Relaxed structures: HfZrN2

Biaxial strain was applied to HfZrN2 in the (100) plane. Positive strain is tensile. Indices refer to the conventional cell of the ordered crystal (P4/mmm). On the cubic axes of the simpler crystal in which Zr and Hf aren't told apart, (100) is of the type {110}. The atoms and the rest of the lattice relaxed, so that the only stress is the imposed one.

HfZrN2 (P4/mmm), +1% biaxial strain in the (100) plane, relaxed in PBEsol (VASP):
{"group": "Pmmm", "cell": {"a": 3.175, "b": 3.229, "c": 4.571}, "sites": [["Hf", "1c", 0, 0, 0.5], ["N", "1a", 0, 0, 0], ["N", "1h", 0.5, 0.5, 0.5], ["Zr", "1f", 0.5, 0.5, 0]]}

HfZrN2 (P4/mmm), +2% biaxial strain in the (100) plane, relaxed in PBEsol (VASP):
{"group": "Pmmm", "cell": {"a": 3.155, "b": 3.26, "c": 4.616}, "sites": [["Hf", "1c", 0, 0, 0.5], ["N", "1a", 0, 0, 0], ["N", "1h", 0.5, 0.5, 0.5], ["Zr", "1f", 0.5, 0.5, 0]]}

HfZrN2 (P4/mmm), +3% biaxial strain in the (100) plane, relaxed in PBEsol (VASP):
{"group": "Pmmm", "cell": {"a": 3.136, "b": 3.292, "c": 4.661}, "sites": [["Hf", "1c", 0, 0, 0.5], ["N", "1a", 0, 0, 0], ["N", "1h", 0.5, 0.5, 0.5], ["Zr", "1f", 0.5, 0.5, 0]]}

HfZrN2 (P4/mmm), +3% biaxial strain in the (100) plane, other dimensions held, relaxed in PBEsol (VASP):
{"group": "Pmmm", "cell": {"a": 3.197, "b": 3.292, "c": 4.661}, "sites": [["Hf", "1c", 0, 0, 0.5], ["N", "1a", 0, 0, 0], ["N", "1h", 0.5, 0.5, 0.5], ["Zr", "1f", 0.5, 0.5, 0]]}
